Relaxed structures: LiOsPb2O6

In LiOsPb2O6, every Pb atom was replaced by Si, Ca, Ge or Sn. Each began in the structure of LiOsPb2O6, and the atoms and the lattice relaxed within its symmetry.

LiOsGe2O6 (Fm-3m), held on the lattice of LiOsPb2O6, relaxed in PBE (VASP):
{"group": "Fm-3m", "cell": {"a": 7.984}, "sites": [["Ge", "8c", 0.25, 0.25, 0.25], ["Li", "4b", 0, 0, 0.5], ["O", "24e", 0, 0, 0.2379], ["Os", "4a", 0, 0, 0]]}
